Crystal record: Rh4Sn3Pb5 (P-43m)

This crystal was modelled from RhSn2 (Fm-3m) by replacing 62.5% of the Sn by Pb in an ordered pattern.

Method
Our DFT code relaxed the cell in r2SCAN, with our DFT code's soft PAW datasets, plane waves to 500 eV, Gaussian smearing of 0.1 eV. A copy was also relaxed with the hybrid HSE06 (our DFT code), PBEsol (our DFT code) and the machine-learned potential MACE-MPA-0.

Computing times, on virtual CPUs of a shared AMD EPYC server
Method | k-points | One run
r2SCAN (our DFT code) | 5×5×5 | 50 s on 1 CPU
r2SCAN (VASP) | 5×5×5 | not given
PBEsol (our DFT code) | 5×5×5 | 35 s on 1 CPU
r2SCAN-L (VASP) | 5×5×5 | not given
LAK (VASP) | 5×5×5 | not given
HSE06 (our DFT code) | 5×5×5 | 65 s on 8 CPUs
MACE-MPA-0 | n/a | under 1 s on 1 CPU
One run is the wall time to compute the 12-atom cell from scratch, at fixed geometry with those k-points, plus any analysis of its bands, orbitals and charges, which differs between methods.

Structure
Cubic, P-43m (No. 215), with a = 6.520 Å
Rh 4e (0.243, 0.243, 0.243)
Pb 1a (0, 0, 0), 3c (0, 1/2, 1/2), 1b (1/2, 1/2, 1/2)
Sn 3d (0, 0, 1/2)

Properties
Property | r2SCAN | HSE06 | PBEsol | MACE-MPA-0
Formation energy (eV/atom) | −0.192 | −0.285 | −0.166 | −0.170
Volume per atom (Å³) | 23.10 | 22.73 | 22.69 | 23.83
Bulk modulus (GPa) | n/a | 95 | 96 | 65
Shear modulus (GPa) | n/a | 26 | 26 | 21
Debye temperature from elasticity (K) | n/a | 181 | 181 | 163

It has no band gap in r2SCAN. It has none in HSE06 either.

Stability
At 0 K, r2SCAN finds no imaginary vibration at the zone centre.